Crystal record: Ti2Co3Ir (Pmn21)

Ti2Co3Ir was derived from TiIr2 (Cmmm; itself a constructed crystal) by relaxing it anew from a structure of space group Pnma, then replacing 75% of the Ir by Co in an ordered pattern.

Method
The geometry is from PBEsol (our DFT code, 420 eV cutoff) under symmetry constraints. Single-point runs followed with r2SCAN (Quantum ESPRESSO). Values from the hybrid HSE06 (our DFT code) and the machine-learned potential MACE-MPA-0 follow a separate relaxation.

Computing times, on virtual CPUs of a shared Intel Xeon server
Method | k-points | One run
PBEsol (our DFT code) | 6×9×4 | 2.4 min on 1 CPU
r2SCAN (Quantum ESPRESSO) | 6×9×4 | not given
v2-sregTM (VASP) | 6×9×4 | not given
HSE06 (our DFT code) | 6×9×4 | 2.8 min on 8 CPUs
MACE-MPA-0 | n/a | under 1 s on 1 CPU
One run is the wall time to compute the 12-atom cell from scratch, at fixed geometry with those k-points, plus any analysis of its bands, orbitals and charges, which differs between methods.

The properties listed below are for a state with no moment on Co. HSE06 tends to make a metal's bands too wide and its moments too large, so a GGA is often nearer to measurement. The density of states is a broadened average over interpolated bands, and can be 20% or more from the value at the Fermi level itself.

Structure
Orthorhombic, Pmn21 (No. 31), with a = 3.716 Å, b = 5.129 Å, c = 7.730 Å
Ti 2a (0, 0.895, 0.898), 2a (0, 0.417, 0.599)
Ir 2a (0, 0.849, 0.247)
Co 2a (0, 0.351, 0.252), 2a (0, 0.880, 0.578), 2a (0, 0.389, 0.926)

Properties
Property | PBEsol | HSE06 | MACE-MPA-0 | r2SCAN
Formation energy (eV/atom) | −0.439 | −0.174 | −0.447 | n/a
Volume per atom (Å³) | 12.28 | 12.33 | 12.72 | n/a
Bulk modulus (GPa) | n/a | n/a | 205 | n/a
Density of states within 0.4 eV of E_F (states/eV per atom) | 0.98 | 0.44 | n/a | 0.89

It has no band gap in PBEsol, and the states at the Fermi level are mainly Co d. It has none in HSE06 either.

Stability
At 0 K, MACE-MPA-0 finds no imaginary vibration in a supercell of 48 atoms.